Relaxed structures: WMoSe2Te2

Biaxial strain was applied to WMoSe2Te2 in the (0001) plane. Positive strain is tensile. The atoms and the rest of the lattice relaxed, so that the only stress is the imposed one.

WMoSe2Te2 (P3m1), -2% biaxial strain in the (0001) plane, relaxed in rev-vdW-DF2 (VASP):
{"group": "P3m1", "cell": {"a": 3.35, "c": 13.722}, "sites": [["Mo", "1a", 0, 0, 0.7651], ["Se", "1a", 0, 0, 0.1141], ["Se", "1c", "2/3", "1/3", 0.8851], ["Te", "1a", 0, 0, 0.3741], ["Te", "1c", "2/3", "1/3", 0.6266], ["W", "1c", "2/3", "1/3", 0.235]]}

WMoSe2Te2 (P3m1), -1% biaxial strain in the (0001) plane, relaxed in rev-vdW-DF2 (VASP):
{"group": "P3m1", "cell": {"a": 3.384, "c": 13.655}, "sites": [["Mo", "1a", 0, 0, 0.7651], ["Se", "1a", 0, 0, 0.1144], ["Se", "1c", "2/3", "1/3", 0.8848], ["Te", "1a", 0, 0, 0.3737], ["Te", "1c", "2/3", "1/3", 0.627], ["W", "1c", "2/3", "1/3", 0.235]]}

WMoSe2Te2 (P3m1), +1% biaxial strain in the (0001) plane, relaxed in rev-vdW-DF2 (VASP):
{"group": "P3m1", "cell": {"a": 3.453, "c": 13.525}, "sites": [["Mo", "1a", 0, 0, 0.765], ["Se", "1a", 0, 0, 0.1152], ["Se", "1c", "2/3", "1/3", 0.8842], ["Te", "1a", 0, 0, 0.373], ["Te", "1c", "2/3", "1/3", 0.6276], ["W", "1c", "2/3", "1/3", 0.235]]}

WMoSe2Te2 (P3m1), +2% biaxial strain in the (0001) plane, relaxed in rev-vdW-DF2 (VASP):
{"group": "P3m1", "cell": {"a": 3.487, "c": 13.459}, "sites": [["Mo", "1a", 0, 0, 0.765], ["Se", "1a", 0, 0, 0.1155], ["Se", "1c", "2/3", "1/3", 0.8839], ["Te", "1a", 0, 0, 0.3726], ["Te", "1c", "2/3", "1/3", 0.6279], ["W", "1c", "2/3", "1/3", 0.235]]}

WMoSe2Te2 (P3m1), +2% biaxial strain in the (0001) plane, other dimensions held, relaxed in rev-vdW-DF2 (VASP):
{"group": "P3m1", "cell": {"a": 3.487, "c": 13.589}, "sites": [["Mo", "1a", 0, 0, 0.765], ["Se", "1a", 0, 0, 0.1165], ["Se", "1c", "2/3", "1/3", 0.883], ["Te", "1a", 0, 0, 0.3714], ["Te", "1c", "2/3", "1/3", 0.6291], ["W", "1c", "2/3", "1/3", 0.235]]}
